Sr10Ge3Si3 (F222)

The starting structure is that of Sr5Ge3 (I4/mcm), with half of the Ge replaced by Si in one ordered arrangement.

Method
The geometry is from PBEsol (VASP, 500 eV cutoff) under symmetry constraints. Values from the machine-learned potential PET-OMAD-S follow a separate relaxation.

Computing times, on virtual CPUs of a shared server
Method | k-points | One run
PBEsol (VASP) | 5×5×5 | 3.7 min on 12 CPUs
PET-OMAD-S | n/a | under 1 s on 1 CPU
One run is the wall time to compute the 16-atom cell from scratch, at fixed geometry with those k-points, plus any analysis of its bands, orbitals and charges, which differs between methods.

The density of states is a broadened average over interpolated bands, and can be 20% or more from the value at the Fermi level itself. The orbitals' densities at the program's own Fermi level add up to more than the PBEsol density of states. Two such values in three are over 10% too low, and some by half. The k-mesh alone can make changes of about 3% in the density of states, so its trend here is hardly resolved.

Structure
The crystal is orthorhombic (F222). Its primitive cell in POSCAR format:
Sr10Ge3Si3
1.0
-6.3533 4.5915 5.6547
-9.6709 0.001 0
-3.3176 -4.5906 5.6547
Si Ge Sr
3 3 10
Direct
0.8578 0.6422 0.8578
0.6422 0.8578 0.6422
0.5 0.5 0.5
0.1367 0.3633 0.3633
0.3633 0.1367 0.1367
0 0 0
0.2891 0.9283 0.5703
0.4302 0.7852 0.0712
0.7852 0.4302 0.7134
0.0712 0.7134 0.4302
0.9283 0.2891 0.2123
0.2123 0.5703 0.9283
0.5703 0.2123 0.2891
0.7134 0.0712 0.7852
0.2495 0.2495 0.7505
0.7505 0.7505 0.2495

Properties
Formation energy (eV/atom): PBEsol gives −0.505, PET-OMAD-S gives −0.506
Volume per atom (Å³): PBEsol gives 31.38, PET-OMAD-S gives 31.33
Bulk modulus (GPa): PET-OMAD-S gives 25
Density of states within 0.4 eV of E_F (states/eV per atom): PBEsol gives 0.48

It has no band gap in PBEsol.

Stability
At 0 K, PET-OMAD-S finds no imaginary vibration in a supercell of 32 atoms.